Crystal record: MoSeTe (Pnnm)

The starting structure is that of MoSe2 (P6_3/mmc), with 1/2 of the Se replaced by Te in one ordered arrangement.

Method
The geometry is from HSE06+D3 (VASP, 450 eV cutoff) under symmetry constraints. Single-point runs followed with r2SCAN (our DFT code). Values from r2SCAN+D3(BJ) (our DFT code) and the machine-learned potential PET-MAD-S 1.6+D3(BJ) follow a separate relaxation.

Computing times, on virtual CPUs of a shared AMD EPYC server
Method | k-points | One run
HSE06+D3 (VASP) | 3×2×5 | not given
r2SCAN+D3(BJ) (our DFT code) | 4×2×7 | 87 s on 1 CPU
r2SCAN (our DFT code) | 4×2×7 | 46 s on 1 CPU
OFR2 (VASP) | 4×2×7 | not given
HSEsol (VASP) | 2×1×4 | not given
PET-MAD-S 1.6+D3(BJ) | n/a | under 1 s on 1 CPU
One run is the wall time to compute the 12-atom cell from scratch, at fixed geometry with those k-points, plus any analysis of its bands, orbitals and charges, which differs between methods. Semilocal runs correct the energies, forces and stresses of HSE06+D3 (VASP) for a coarse k-mesh, and a single run's time leaves them out.

Spin-orbit coupling is left out of the properties listed below, though the crystal holds Te. HSE06+D3 (VASP): In tests on layered crystals, this functional mostly had a layer's own lattice within 1%, but put the layers 2 to 3% too far apart. The HSE06+D3 k-mesh is coarse, which can put its gap about 0.05 eV off.

Properties
Property | Method and value
Band gap (eV) | HSE06+D3 gives 1.27, r2SCAN+D3(BJ) gives 0.87, r2SCAN gives 0.93
Formation energy (eV/atom) | r2SCAN+D3(BJ) gives −0.515, PET-MAD-S 1.6+D3(BJ) gives −0.528
Volume per atom (Å³) | HSE06+D3 gives 22.51, r2SCAN+D3(BJ) gives 23.01, PET-MAD-S 1.6+D3(BJ) gives 22.91
Bulk modulus (GPa) | PET-MAD-S 1.6+D3(BJ) gives 42
Harmonic-mean electron mass (m_e) | r2SCAN+D3(BJ) gives 0.524, r2SCAN gives 0.490
Harmonic-mean hole mass (m_e) | r2SCAN+D3(BJ) gives 1.17, r2SCAN gives 1.25

In HSE06+D3 the gap is indirect; the valence edge is mainly Mo d. rVV10 in our DFT code disagrees on the formation energy, giving −0.378 eV/atom.

Stability
At 0 K, rVV10 in our DFT code finds no imaginary vibration at the zone centre.

Structure
The crystal is orthorhombic, Pnnm (No. 58), with a = 5.818 Å, b = 13.768 Å, c = 3.372 Å. Its sites are Se 4g (0.187, 0.6343, 0); Mo 4g (0.146, 0.2496, 0); Te 4g (0.811, 0.1147, 0).